Relaxed structures: La6Al2O

A uniaxial stress strained La6Al2O along [110]. Positive strain is tensile. Indices refer to the conventional cell of the ordered crystal (Fm-3m). The atoms and the rest of the lattice relaxed, so that the only stress is the imposed one.

La6Al2O (Fm-3m), relaxed in r2SCAN+SOC:
{"group": "Fm-3m", "cell": {"a": 10.126}, "sites": [["Al", "8c", 0.25, 0.25, 0.25], ["La", "24e", 0, 0, 0.2478], ["O", "4a", 0, 0, 0]]}

La6Al2O (Fm-3m), relaxed in HISS:
{"group": "Fm-3m", "cell": {"a": 10.197}, "sites": [["Al", "8c", 0.25, 0.25, 0.25], ["La", "24e", 0, 0, 0.2452], ["O", "4a", 0, 0, 0]]}

La6Al2O (Fm-3m), -0.75% uniaxial strain along [110], relaxed in r2SCAN:
{"group": "Immm", "cell": {"a": 7.101, "b": 7.169, "c": 10.135}, "sites": [["Al", "4j", 0, 0.5, 0.2503], ["La", "4i", 0, 0, 0.2476], ["La", "8n", 0.2486, 0.2479, 0], ["O", "2a", 0, 0, 0]]}

La6Al2O (Fm-3m), -0.75% uniaxial strain along [110], relaxed in PBEsol:
{"group": "Immm", "cell": {"a": 6.967, "b": 7.034, "c": 9.943}, "sites": [["Al", "4j", 0, 0.5, 0.2501], ["La", "4i", 0, 0, 0.2488], ["La", "8n", 0.25, 0.249, 0], ["O", "2a", 0, 0, 0]]}

La6Al2O (Fm-3m), -0.75% uniaxial strain along [110], relaxed in r2SCAN+SOC:
{"group": "Immm", "cell": {"a": 7.106, "b": 7.174, "c": 10.143}, "sites": [["Al", "4j", 0, 0.5, 0.2502], ["La", "4i", 0, 0, 0.2475], ["La", "8n", 0.2484, 0.2479, 0], ["O", "2a", 0, 0, 0]]}

La6Al2O (Fm-3m), -0.75% uniaxial strain along [110], relaxed in HSE06:
{"group": "Immm", "cell": {"a": 7.136, "b": 7.205, "c": 10.183}, "sites": [["Al", "4j", 0, 0.5, 0.2503], ["La", "4i", 0, 0, 0.2453], ["La", "8n", 0.2456, 0.2459, 0], ["O", "2a", 0, 0, 0]]}

La6Al2O (Fm-3m), -0.75% uniaxial strain along [110], relaxed in HISS:
{"group": "Immm", "cell": {"a": 7.157, "b": 7.227, "c": 10.215}, "sites": [["Al", "4j", 0, 0.5, 0.2502], ["La", "4i", 0, 0, 0.2449], ["La", "8n", 0.2454, 0.2455, 0], ["O", "2a", 0, 0, 0]]}

La6Al2O (Fm-3m), +0.75% uniaxial strain along [110], relaxed in r2SCAN:
{"group": "Immm", "cell": {"a": 7.14, "b": 7.208, "c": 10.102}, "sites": [["Al", "4j", 0, 0.5, 0.2503], ["La", "4i", 0, 0, 0.2481], ["La", "8n", 0.2477, 0.2472, 0], ["O", "2a", 0, 0, 0]]}

La6Al2O (Fm-3m), +0.75% uniaxial strain along [110], relaxed in PBEsol:
{"group": "Immm", "cell": {"a": 7.005, "b": 7.072, "c": 9.911}, "sites": [["Al", "4j", 0, 0.5, 0.2502], ["La", "4i", 0, 0, 0.2493], ["La", "8n", 0.2491, 0.2483, 0], ["O", "2a", 0, 0, 0]]}

La6Al2O (Fm-3m), +0.75% uniaxial strain along [110], relaxed in r2SCAN+SOC:
{"group": "Immm", "cell": {"a": 7.146, "b": 7.214, "c": 10.109}, "sites": [["Al", "4j", 0, 0.5, 0.2503], ["La", "4i", 0, 0, 0.248], ["La", "8n", 0.2476, 0.2472, 0], ["O", "2a", 0, 0, 0]]}

La6Al2O (Fm-3m), +0.75% uniaxial strain along [110], relaxed in HSE06:
{"group": "Immm", "cell": {"a": 7.175, "b": 7.244, "c": 10.151}, "sites": [["Al", "4j", 0, 0.5, 0.2503], ["La", "4i", 0, 0, 0.2456], ["La", "8n", 0.245, 0.2452, 0], ["O", "2a", 0, 0, 0]]}

La6Al2O (Fm-3m), +0.75% uniaxial strain along [110], relaxed in HISS:
{"group": "Immm", "cell": {"a": 7.195, "b": 7.265, "c": 10.179}, "sites": [["Al", "4j", 0, 0.5, 0.2502], ["La", "4i", 0, 0, 0.2454], ["La", "8n", 0.2448, 0.2449, 0], ["O", "2a", 0, 0, 0]]}

La6Al2O (Fm-3m), +1.5% uniaxial strain along [110], relaxed in r2SCAN:
{"group": "Immm", "cell": {"a": 7.127, "b": 7.262, "c": 10.085}, "sites": [["Al", "4j", 0, 0.5, 0.2505], ["La", "4i", 0, 0, 0.2484], ["La", "8n", 0.2475, 0.2467, 0], ["O", "2a", 0, 0, 0]]}

La6Al2O (Fm-3m), +1.5% uniaxial strain along [110], relaxed in PBEsol:
{"group": "Immm", "cell": {"a": 6.991, "b": 7.125, "c": 9.895}, "sites": [["Al", "4j", 0, 0.5, 0.2504], ["La", "4i", 0, 0, 0.2495], ["La", "8n", 0.249, 0.2476, 0], ["O", "2a", 0, 0, 0]]}

La6Al2O (Fm-3m), +1.5% uniaxial strain along [110], relaxed in r2SCAN+SOC:
{"group": "Immm", "cell": {"a": 7.132, "b": 7.267, "c": 10.092}, "sites": [["Al", "4j", 0, 0.5, 0.2505], ["La", "4i", 0, 0, 0.2483], ["La", "8n", 0.2473, 0.2467, 0], ["O", "2a", 0, 0, 0]]}

La6Al2O (Fm-3m), +1.5% uniaxial strain along [110], relaxed in HSE06:
{"group": "Immm", "cell": {"a": 7.16, "b": 7.298, "c": 10.133}, "sites": [["Al", "4j", 0, 0.5, 0.2505], ["La", "4i", 0, 0, 0.2459], ["La", "8n", 0.2447, 0.2449, 0], ["O", "2a", 0, 0, 0]]}

La6Al2O (Fm-3m), +1.5% uniaxial strain along [110], relaxed in HISS:
{"group": "Immm", "cell": {"a": 7.183, "b": 7.319, "c": 10.162}, "sites": [["Al", "4j", 0, 0.5, 0.2507], ["La", "4i", 0, 0, 0.2457], ["La", "8n", 0.2443, 0.2447, 0], ["O", "2a", 0, 0, 0]]}

La6Al2O (Fm-3m), +1.5% uniaxial strain along [110], other dimensions held, relaxed in r2SCAN:
{"group": "Immm", "cell": {"a": 7.155, "b": 7.262, "c": 10.118}, "sites": [["Al", "4j", 0, 0.5, 0.2504], ["La", "4i", 0, 0, 0.2479], ["La", "8n", 0.2471, 0.2466, 0], ["O", "2a", 0, 0, 0]]}

La6Al2O (Fm-3m), +1.5% uniaxial strain along [110], other dimensions held, relaxed in PBEsol:
{"group": "Immm", "cell": {"a": 7.019, "b": 7.125, "c": 9.927}, "sites": [["Al", "4j", 0, 0.5, 0.2503], ["La", "4i", 0, 0, 0.2491], ["La", "8n", 0.2485, 0.2475, 0], ["O", "2a", 0, 0, 0]]}

La6Al2O (Fm-3m), +1.5% uniaxial strain along [110], other dimensions held, relaxed in r2SCAN+SOC:
{"group": "Immm", "cell": {"a": 7.16, "b": 7.267, "c": 10.126}, "sites": [["Al", "4j", 0, 0.5, 0.2504], ["La", "4i", 0, 0, 0.2478], ["La", "8n", 0.2469, 0.2465, 0], ["O", "2a", 0, 0, 0]]}

La6Al2O (Fm-3m), +1.5% uniaxial strain along [110], other dimensions held, relaxed in HSE06:
{"group": "Immm", "cell": {"a": 7.19, "b": 7.298, "c": 10.169}, "sites": [["Al", "4j", 0, 0.5, 0.2504], ["La", "4i", 0, 0, 0.2455], ["La", "8n", 0.2445, 0.2446, 0], ["O", "2a", 0, 0, 0]]}

La6Al2O (Fm-3m), +1.5% uniaxial strain along [110], other dimensions held, relaxed in HISS:
{"group": "Immm", "cell": {"a": 7.211, "b": 7.319, "c": 10.198}, "sites": [["Al", "4j", 0, 0.5, 0.2504], ["La", "4i", 0, 0, 0.2453], ["La", "8n", 0.2443, 0.2444, 0], ["O", "2a", 0, 0, 0]]}
